Trigonal In6AlSb7 from first principles

This crystal was modelled from Ga6AlSb7 (R3; itself made from GaSb by substitution) by replacing Ga by In.

Quantum ESPRESSO relaxed the cell in PBE, with PseudoDojo 0.4.1 norm-conserving PBE pseudopotentials, cutoffs of 80 Ry for the orbitals and 320 Ry for the density, and Gaussian smearing of 0.02 eV. That geometry also served for the hybrid HSE06 (VASP). A copy was also relaxed with the machine-learned potential SevenNet-l3i5.

Computing times, on virtual CPUs of a shared server
Method | k-points | One run
PBE (Quantum ESPRESSO) | 4×4×4 | 3 min on 16 CPUs
r2SCAN (VASP) | 4×4×4 | not given
HSE06 (VASP) | 2×2×2 | not given
SevenNet-l3i5 | n/a | under 1 s on 1 CPU
One run is the wall time to compute the 14-atom cell from scratch, at fixed geometry with those k-points, plus any analysis of its bands, orbitals and charges, which differs between methods.

data_In6AlSb7
_symmetry_space_group_name_H-M 'R3'
_symmetry_Int_Tables_number 146
_cell_length_a 12.294
_cell_length_b 12.294
_cell_length_c 11.38
_cell_angle_alpha 90
_cell_angle_beta 90
_cell_angle_gamma 120
loop_
_atom_site_label
_atom_site_fract_x
_atom_site_fract_y
_atom_site_fract_z
Al1 0 0 0.8578
In1 0.2389 0.0495 0.1868
In2 0.0946 0.6172 0.1938
Sb1 0.1447 0.4287 0.1053
Sb2 0.4398 0.2897 0.1128
Sb3 0 0 0.0959

Al has 4 Sb at 2.71 Å; In has 4 Sb at 2.86 to 2.88 Å.

Method | Band gap (eV) | Formation energy (eV/atom) | Volume per atom (Å³) | Bulk modulus (GPa)
PBE | 0.00 | −0.129 | 35.47 | n/a
HSE06 | 0.35 | n/a | n/a | n/a
SevenNet-l3i5 | n/a | −0.125 | 35.59 | 38

It has no band gap in PBE.

At 0 K, SevenNet-l3i5 finds no imaginary vibration at the zone centre.